Relaxed structures: Sc3Ga

The crystal structure of Sc3Ga was changed from P63/mmc to Pm-3m, I4/mmm or Immm. The composition was held, and the atoms and the lattice relaxed within each structure's symmetry.

Sc3Ga (P63/mmc), relaxed in r2SCAN (VASP):
{"group": "P6_3/mmc", "cell": {"a": 6.246, "c": 4.986}, "sites": [["Ga", "2c", "1/3", "2/3", 0.25], ["Sc", "6h", 0.1725, 0.3449, 0.75]]}

Sc3Ga (P63/mmc), relaxed in PBEsol (VASP):
{"group": "P6_3/mmc", "cell": {"a": 6.168, "c": 4.915}, "sites": [["Ga", "2c", "1/3", "2/3", 0.25], ["Sc", "6h", 0.1727, 0.3453, 0.75]]}

Sc3Ga (P63/mmc), relaxed in rMS-RPBEl (VASP):
{"group": "P6_3/mmc", "cell": {"a": 6.302, "c": 5.037}, "sites": [["Ga", "2c", "1/3", "2/3", 0.25], ["Sc", "6h", 0.1718, 0.3436, 0.75]]}

Sc3Ga (Pm-3m), relaxed in r2SCAN (VASP):
{"group": "Pm-3m", "cell": {"a": 4.38}, "sites": [["Ga", "1a", 0, 0, 0], ["Sc", "3c", 0, 0.5, 0.5]]}

Sc3Ga (Pm-3m), relaxed in rMS-RPBEl (VASP):
{"group": "Pm-3m", "cell": {"a": 4.425}, "sites": [["Ga", "1a", 0, 0, 0], ["Sc", "3c", 0, 0.5, 0.5]]}

Sc3Ga (I4/mmm), relaxed in r2SCAN (VASP):
{"group": "I4/mmm", "cell": {"a": 4.206, "c": 9.602}, "sites": [["Ga", "2b", 0, 0, 0.5], ["Sc", "2a", 0, 0, 0], ["Sc", "4d", 0, 0.5, 0.25]]}

Sc3Ga (I4/mmm), relaxed in rMS-RPBEl (VASP):
{"group": "I4/mmm", "cell": {"a": 4.26, "c": 9.731}, "sites": [["Ga", "2b", 0, 0, 0.5], ["Sc", "2a", 0, 0, 0], ["Sc", "4d", 0, 0.5, 0.25]]}

Sc3Ga (Immm), relaxed in PBEsol (VASP):
{"group": "Immm", "cell": {"a": 3.453, "b": 4.733, "c": 10.209}, "sites": [["Ga", "2c", 0, 0, 0.5], ["Sc", "2a", 0, 0, 0], ["Sc", "4j", 0, 0.5, 0.2181]]}

Sc3Ga (Immm), relaxed in rMS-RPBEl (VASP):
{"group": "Immm", "cell": {"a": 3.519, "b": 4.867, "c": 10.451}, "sites": [["Ga", "2c", 0, 0, 0.5], ["Sc", "2a", 0, 0, 0], ["Sc", "4j", 0, 0.5, 0.2175]]}
